Relaxed structures: SrBi2S6

In SrBi2S6, a fraction x of the Bi atoms was replaced by As. Every composition used one cell of 9 atoms with 2 of these sites, and the atoms and the lattice relaxed.

SrBi2S6 (P-31m), relaxed in HSE06 (VASP):
{"group": "P-31m", "cell": {"a": 6.644, "c": 6.579}, "sites": [["Bi", "2d", "1/3", "2/3", 0.5], ["S", "6k", 0, 0.3764, 0.2651], ["Sr", "1a", 0, 0, 0]]}

SrBi2S6 (P-31m), relaxed in r2SCAN+D3(BJ) (VASP):
{"group": "P-31m", "cell": {"a": 6.652, "c": 6.478}, "sites": [["Bi", "2d", "1/3", "2/3", 0.5], ["S", "6k", 0, 0.3762, 0.2575], ["Sr", "1a", 0, 0, 0]]}

SrBi2S6 (P-31m), relaxed in TM (VASP):
{"group": "P-31m", "cell": {"a": 6.639, "c": 6.501}, "sites": [["Bi", "2d", "1/3", "2/3", 0.5], ["S", "6k", 0, 0.3769, 0.2568], ["Sr", "1a", 0, 0, 0]]}

SrBiAsS6 (P312), unstable to distortion according to a learned potential, relaxed in PBEsol (VASP):
{"group": "P312", "cell": {"a": 6.388, "c": 6.428}, "sites": [["As", "1d", "1/3", "2/3", 0.5], ["Bi", "1f", "2/3", "1/3", 0.5], ["S", "6l", 0.032, 0.3966, 0.2682], ["Sr", "1a", 0, 0, 0]]}

SrBiAsS6 (P312), unstable to distortion according to a learned potential, relaxed in r2SCAN (VASP):
{"group": "P312", "cell": {"a": 6.421, "c": 6.527}, "sites": [["As", "1d", "1/3", "2/3", 0.5], ["Bi", "1f", "2/3", "1/3", 0.5], ["S", "6l", 0.0305, 0.3931, 0.2747], ["Sr", "1a", 0, 0, 0]]}

SrBiAsS6 (P312), unstable to distortion according to a learned potential, relaxed in r2SCAN+D3(BJ) (VASP):
{"group": "P312", "cell": {"a": 6.396, "c": 6.444}, "sites": [["As", "1d", "1/3", "2/3", 0.5], ["Bi", "1f", "2/3", "1/3", 0.5], ["S", "6l", 0.0303, 0.3932, 0.2721], ["Sr", "1a", 0, 0, 0]]}

SrBiAsS6 (P312), unstable to distortion according to a learned potential, relaxed in TM (VASP):
{"group": "P312", "cell": {"a": 6.388, "c": 6.466}, "sites": [["As", "1d", "1/3", "2/3", 0.5], ["Bi", "1f", "2/3", "1/3", 0.5], ["S", "6l", 0.031, 0.3939, 0.2722], ["Sr", "1a", 0, 0, 0]]}

SrBiAsS6 (P312), unstable to distortion according to a learned potential, relaxed in WC (SIESTA):
{"group": "P312", "cell": {"a": 6.501, "c": 6.294}, "sites": [["As", "1d", "1/3", "2/3", 0.5], ["Bi", "1f", "2/3", "1/3", 0.5], ["S", "6l", 0.0308, 0.4051, 0.2512], ["Sr", "1a", 0, 0, 0]]}

SrAs2S6 (P-31m), relaxed in PBEsol (VASP):
{"group": "P-31m", "cell": {"a": 6.059, "c": 6.548}, "sites": [["As", "2d", "1/3", "2/3", 0.5], ["S", "6k", 0, 0.3795, 0.2862], ["Sr", "1a", 0, 0, 0]]}

SrAs2S6 (P-31m), relaxed in r2SCAN (VASP):
{"group": "P-31m", "cell": {"a": 6.093, "c": 6.606}, "sites": [["As", "2d", "1/3", "2/3", 0.5], ["S", "6k", 0, 0.3791, 0.2899], ["Sr", "1a", 0, 0, 0]]}

SrAs2S6 (P-31m), relaxed in TM (VASP):
{"group": "P-31m", "cell": {"a": 6.055, "c": 6.57}, "sites": [["As", "2d", "1/3", "2/3", 0.5], ["S", "6k", 0, 0.3786, 0.289], ["Sr", "1a", 0, 0, 0]]}

SrAs2S6 (P-31m), relaxed in WC (SIESTA):
{"group": "P-31m", "cell": {"a": 6.154, "c": 6.498}, "sites": [["As", "2d", "1/3", "2/3", 0.5], ["S", "6k", 0, 0.385, 0.2761], ["Sr", "1a", 0, 0, 0]]}
